Relaxed structures: Ba3Sc2HfO9

Biaxial strain was applied to Ba3Sc2HfO9 in the (0001) plane. Positive strain is tensile. Indices refer to the conventional cell of the ordered crystal (P-3m1). On the cubic axes of the simpler crystal in which Sc and Hf aren't told apart, (0001) is of the type {111}. The atoms and the rest of the lattice relaxed, so that the only stress is the imposed one.

Ba3Sc2HfO9 (P-3m1), relaxed in PBEsol (VASP):
{"group": "P-3m1", "cell": {"a": 5.869, "c": 7.201}, "sites": [["Ba", "1a", 0, 0, 0], ["Ba", "2d", "1/3", "2/3", 0.328], ["Hf", "1b", 0, 0, 0.5], ["O", "3e", 0, 0.5, 0], ["O", "6i", 0.1653, 0.3307, 0.6651], ["Sc", "2d", "1/3", "2/3", 0.8327]]}

Ba3Sc2HfO9 (P-3m1), relaxed in vdW-DF-cx (SIESTA):
{"group": "P-3m1", "cell": {"a": 5.889, "c": 7.223}, "sites": [["Ba", "1a", 0, 0, 0], ["Ba", "2d", "1/3", "2/3", 0.3287], ["Hf", "1b", 0, 0, 0.5], ["O", "3e", 0, 0.5, 0], ["O", "6i", 0.1658, 0.3317, 0.6656], ["Sc", "2d", "1/3", "2/3", 0.8334]]}

Ba3Sc2HfO9 (P-3m1), -1% biaxial strain in the (0001) plane, relaxed in r2SCAN (VASP):
{"group": "P-3m1", "cell": {"a": 5.851, "c": 7.314}, "sites": [["Ba", "1a", 0, 0, 0], ["Ba", "2d", "1/3", "2/3", 0.328], ["Hf", "1b", 0, 0, 0.5], ["O", "3e", 0, 0.5, 0], ["O", "6i", 0.1652, 0.3303, 0.6643], ["Sc", "2d", "1/3", "2/3", 0.8318]]}

Ba3Sc2HfO9 (P-3m1), -1% biaxial strain in the (0001) plane, relaxed in PBEsol (VASP):
{"group": "P-3m1", "cell": {"a": 5.811, "c": 7.267}, "sites": [["Ba", "1a", 0, 0, 0], ["Ba", "2d", "1/3", "2/3", 0.3277], ["Hf", "1b", 0, 0, 0.5], ["O", "3e", 0, 0.5, 0], ["O", "6i", 0.1656, 0.3312, 0.665], ["Sc", "2d", "1/3", "2/3", 0.8321]]}

Ba3Sc2HfO9 (P-3m1), -1% biaxial strain in the (0001) plane, relaxed in vdW-DF-cx (SIESTA):
{"group": "P-3m1", "cell": {"a": 5.83, "c": 7.285}, "sites": [["Ba", "1a", 0, 0, 0], ["Ba", "2d", "1/3", "2/3", 0.3283], ["Hf", "1b", 0, 0, 0.5], ["O", "3e", 0, 0.5, 0], ["O", "6i", 0.1661, 0.3322, 0.6655], ["Sc", "2d", "1/3", "2/3", 0.8332]]}

Ba3Sc2HfO9 (P-3m1), -0.5% biaxial strain in the (0001) plane, relaxed in r2SCAN (VASP):
{"group": "P-3m1", "cell": {"a": 5.88, "c": 7.282}, "sites": [["Ba", "1a", 0, 0, 0], ["Ba", "2d", "1/3", "2/3", 0.3282], ["Hf", "1b", 0, 0, 0.5], ["O", "3e", 0, 0.5, 0], ["O", "6i", 0.165, 0.3301, 0.6644], ["Sc", "2d", "1/3", "2/3", 0.8319]]}

Ba3Sc2HfO9 (P-3m1), -0.5% biaxial strain in the (0001) plane, relaxed in PBEsol (VASP):
{"group": "P-3m1", "cell": {"a": 5.84, "c": 7.234}, "sites": [["Ba", "1a", 0, 0, 0], ["Ba", "2d", "1/3", "2/3", 0.3278], ["Hf", "1b", 0, 0, 0.5], ["O", "3e", 0, 0.5, 0], ["O", "6i", 0.1655, 0.331, 0.665], ["Sc", "2d", "1/3", "2/3", 0.8325]]}

Ba3Sc2HfO9 (P-3m1), -0.5% biaxial strain in the (0001) plane, relaxed in vdW-DF-cx (SIESTA):
{"group": "P-3m1", "cell": {"a": 5.86, "c": 7.253}, "sites": [["Ba", "1a", 0, 0, 0], ["Ba", "2d", "1/3", "2/3", 0.3285], ["Hf", "1b", 0, 0, 0.5], ["O", "3e", 0, 0.5, 0], ["O", "6i", 0.166, 0.3319, 0.6656], ["Sc", "2d", "1/3", "2/3", 0.8332]]}

Ba3Sc2HfO9 (P-3m1), +0.5% biaxial strain in the (0001) plane, relaxed in r2SCAN (VASP):
{"group": "P-3m1", "cell": {"a": 5.939, "c": 7.221}, "sites": [["Ba", "1a", 0, 0, 0], ["Ba", "2d", "1/3", "2/3", 0.3284], ["Hf", "1b", 0, 0, 0.5], ["O", "3e", 0, 0.5, 0], ["O", "6i", 0.1648, 0.3295, 0.6645], ["Sc", "2d", "1/3", "2/3", 0.8324]]}

Ba3Sc2HfO9 (P-3m1), +0.5% biaxial strain in the (0001) plane, relaxed in PBEsol (VASP):
{"group": "P-3m1", "cell": {"a": 5.899, "c": 7.169}, "sites": [["Ba", "1a", 0, 0, 0], ["Ba", "2d", "1/3", "2/3", 0.3281], ["Hf", "1b", 0, 0, 0.5], ["O", "3e", 0, 0.5, 0], ["O", "6i", 0.1652, 0.3304, 0.6652], ["Sc", "2d", "1/3", "2/3", 0.8328]]}

Ba3Sc2HfO9 (P-3m1), +0.5% biaxial strain in the (0001) plane, relaxed in vdW-DF-cx (SIESTA):
{"group": "P-3m1", "cell": {"a": 5.919, "c": 7.194}, "sites": [["Ba", "1a", 0, 0, 0], ["Ba", "2d", "1/3", "2/3", 0.3289], ["Hf", "1b", 0, 0, 0.5], ["O", "3e", 0, 0.5, 0], ["O", "6i", 0.1657, 0.3315, 0.6656], ["Sc", "2d", "1/3", "2/3", 0.8335]]}

Ba3Sc2HfO9 (P-3m1), +1% biaxial strain in the (0001) plane, relaxed in r2SCAN (VASP):
{"group": "P-3m1", "cell": {"a": 5.969, "c": 7.192}, "sites": [["Ba", "1a", 0, 0, 0], ["Ba", "2d", "1/3", "2/3", 0.3285], ["Hf", "1b", 0, 0, 0.5], ["O", "3e", 0, 0.5, 0], ["O", "6i", 0.1646, 0.3293, 0.6645], ["Sc", "2d", "1/3", "2/3", 0.8326]]}

Ba3Sc2HfO9 (P-3m1), +1% biaxial strain in the (0001) plane, relaxed in PBEsol (VASP):
{"group": "P-3m1", "cell": {"a": 5.928, "c": 7.139}, "sites": [["Ba", "1a", 0, 0, 0], ["Ba", "2d", "1/3", "2/3", 0.3282], ["Hf", "1b", 0, 0, 0.5], ["O", "3e", 0, 0.5, 0], ["O", "6i", 0.1651, 0.3302, 0.6652], ["Sc", "2d", "1/3", "2/3", 0.833]]}

Ba3Sc2HfO9 (P-3m1), +1% biaxial strain in the (0001) plane, relaxed in vdW-DF-cx (SIESTA):
{"group": "P-3m1", "cell": {"a": 5.948, "c": 7.165}, "sites": [["Ba", "1a", 0, 0, 0], ["Ba", "2d", "1/3", "2/3", 0.329], ["Hf", "1b", 0, 0, 0.5], ["O", "3e", 0, 0.5, 0], ["O", "6i", 0.1656, 0.3312, 0.6657], ["Sc", "2d", "1/3", "2/3", 0.8337]]}

Ba3Sc2HfO9 (P-3m1), +1% biaxial strain in the (0001) plane, other dimensions held, relaxed in r2SCAN (VASP):
{"group": "P-3m1", "cell": {"a": 5.969, "c": 7.252}, "sites": [["Ba", "1a", 0, 0, 0], ["Ba", "2d", "1/3", "2/3", 0.3284], ["Hf", "1b", 0, 0, 0.5], ["O", "3e", 0, 0.5, 0], ["O", "6i", 0.1646, 0.3292, 0.6643], ["Sc", "2d", "1/3", "2/3", 0.8324]]}

Ba3Sc2HfO9 (P-3m1), +1% biaxial strain in the (0001) plane, other dimensions held, relaxed in PBEsol (VASP):
{"group": "P-3m1", "cell": {"a": 5.928, "c": 7.201}, "sites": [["Ba", "1a", 0, 0, 0], ["Ba", "2d", "1/3", "2/3", 0.328], ["Hf", "1b", 0, 0, 0.5], ["O", "3e", 0, 0.5, 0], ["O", "6i", 0.165, 0.3301, 0.665], ["Sc", "2d", "1/3", "2/3", 0.8328]]}

Ba3Sc2HfO9 (P-3m1), +1% biaxial strain in the (0001) plane, other dimensions held, relaxed in vdW-DF-cx (SIESTA):
{"group": "P-3m1", "cell": {"a": 5.948, "c": 7.223}, "sites": [["Ba", "1a", 0, 0, 0], ["Ba", "2d", "1/3", "2/3", 0.3288], ["Hf", "1b", 0, 0, 0.5], ["O", "3e", 0, 0.5, 0], ["O", "6i", 0.1656, 0.3311, 0.6655], ["Sc", "2d", "1/3", "2/3", 0.8335]]}
